Relaxed structures: NiAl3

The amount of Pd in NiAl3 was varied, by putting it in place of one Ni atom in cells of 32 and 16 atoms. In each cell the atoms and the lattice relaxed.

Pd substituting for Ni in NiAl3 (Cmmm), 12.5% Pd, relaxed in PBEsol:
{"group": "Fmmm", "cell": {"a": 10.439, "b": 11.372, "c": 15.134}, "sites": [["Al", "8c", 0, 0.25, 0.25], ["Al", "8e", 0.25, 0.25, 0], ["Al", "8g", 0.2466, 0, 0], ["Al", "8i", 0, 0, 0.2495], ["Al", "32p", 0.1244, 0.125, 0.1248], ["Al", "32p", 0.1269, 0.1267, 0.3723], ["Ni", "4a", 0, 0, 0], ["Ni", "8d", 0.25, 0, 0.25], ["Ni", "8f", 0.25, 0.25, 0.25], ["Ni", "8h", 0, 0.2473, 0], ["Pd", "4b", 0, 0, 0.5]]}

Pd substituting for Ni in NiAl3 (Cmmm), 25% Pd, relaxed in PBEsol:
{"group": "Fmmm", "cell": {"a": 5.737, "b": 10.472, "c": 15.106}, "sites": [["Al", "8h", 0, 0.246, 0.5], ["Al", "8i", 0, 0, 0.2492], ["Al", "32p", 0.2468, 0.1263, 0.3726], ["Ni", "4b", 0, 0, 0.5], ["Ni", "8c", 0, 0.25, 0.25], ["Pd", "4a", 0, 0, 0]]}
